Relaxed structures: WTiSi2

Biaxial strain was applied to WTiSi2 in the (001) plane. Positive strain is tensile. Indices refer to the conventional cell of the ordered crystal (Pmc21). The atoms and the rest of the lattice relaxed, so that the only stress is the imposed one.

WTiSi2 (Pmc21), +1% biaxial strain in the (001) plane, relaxed in PBEsol (VASP):
{"group": "Pmc2_1", "cell": {"a": 3.963, "b": 4.864, "c": 5.934}, "sites": [["Si", "2a", 0, 0.3957, 0.0454], ["Si", "2b", 0.5, 0.106, 0.9552], ["Ti", "2a", 0, 0.1107, 0.674], ["W", "2b", 0.5, 0.3887, 0.3254]]}

WTiSi2 (Pmc21), +2% biaxial strain in the (001) plane, relaxed in PBEsol (VASP):
{"group": "Pmc2_1", "cell": {"a": 4.003, "b": 4.912, "c": 5.88}, "sites": [["Si", "2a", 0, 0.3963, 0.0462], ["Si", "2b", 0.5, 0.1061, 0.9546], ["Ti", "2a", 0, 0.1094, 0.6728], ["W", "2b", 0.5, 0.3896, 0.3264]]}

WTiSi2 (Pmc21), +3% biaxial strain in the (001) plane, relaxed in PBEsol (VASP):
{"group": "Pmc2_1", "cell": {"a": 4.042, "b": 4.961, "c": 5.829}, "sites": [["Si", "2a", 0, 0.3971, 0.047], ["Si", "2b", 0.5, 0.1059, 0.9541], ["Ti", "2a", 0, 0.108, 0.6717], ["W", "2b", 0.5, 0.3906, 0.3272]]}

WTiSi2 (Pmc21), +3% biaxial strain in the (001) plane, other dimensions held, relaxed in PBEsol (VASP):
{"group": "Pmc2_1", "cell": {"a": 4.042, "b": 4.961, "c": 5.992}, "sites": [["Si", "2a", 0, 0.397, 0.046], ["Si", "2b", 0.5, 0.1071, 0.9551], ["Ti", "2a", 0, 0.1093, 0.6737], ["W", "2b", 0.5, 0.3894, 0.3251]]}
